YScTl2Se4 (P-1)

YScTl2Se4 was derived from YScTl2Te4 (P2/m) by replacing Te by Se, then rearranging the Sc and Y atoms into a pattern of space group P-1.

We optimised the atoms and lattice with plane-wave r2SCAN in VASP, keeping the symmetry. We then ran the hybrid HSE06 (VASP) on the result. For comparison we relaxed it with PBEsol (GPAW).

Computing times, on virtual CPUs of a shared Intel Xeon server
Method | k-points | One run
r2SCAN (VASP) | 3×3×2 | not given
r2SCAN (GPAW) | 3×3×2 | 95 min on 8 CPUs
PBEsol (GPAW) | 3×3×2 | 8.9 min on 8 CPUs
HSE06 (VASP) | 2×2×1 | not given
One run is the wall time to compute the 24-atom cell from scratch, at fixed geometry with those k-points, plus any analysis of its bands, orbitals and charges, which differs between methods.

Spin-orbit coupling is left out of the properties listed below, though the crystal holds Tl.

Property | r2SCAN | HSE06 | PBEsol
Band gap (eV) | 1.20 | 1.41 | 0.55
Formation energy (eV/atom) | −1.538 | n/a | −1.301
Volume per atom (Å³) | 27.67 | n/a | 26.26
Harmonic-mean hole mass (m_e) | 0.27 | n/a | 0.22

In r2SCAN the gap is nearly direct in this ordered cell; the valence edge is mainly Se p and Tl s.

At 0 K, the machine-learned potential PET-MAD-S 1.6 finds no imaginary vibration in a supercell of 48 atoms.

The crystal is triclinic, P-1 (No. 2), with a = 8.146 Å, b = 9.044 Å, c = 10.749 Å, α = 70.1°, β = 79.1°, γ = 63.2°. Its sites are Sc 2i (0.336, 0.500, 0.1675), 1h (1/2, 1/2, 1/2); Y 1g (0, 1/2, 1/2), 2i (0.831, 0.500, 0.1656); Se 2i (0.029, 0.703, 0.0168), 2i (0.634, 0.304, 0.3267), 2i (0.322, 0.298, 0.6531), 2i (0.154, 0.297, 0.3172), 2i (0.515, 0.696, 0.0059), 2i (0.200, 0.697, 0.3423); Tl 2i (0.335, 0.997, 0.1616), 1b (0, 0, 1/2), 1f (1/2, 0, 1/2), 2i (0.831, 0.002, 0.1719).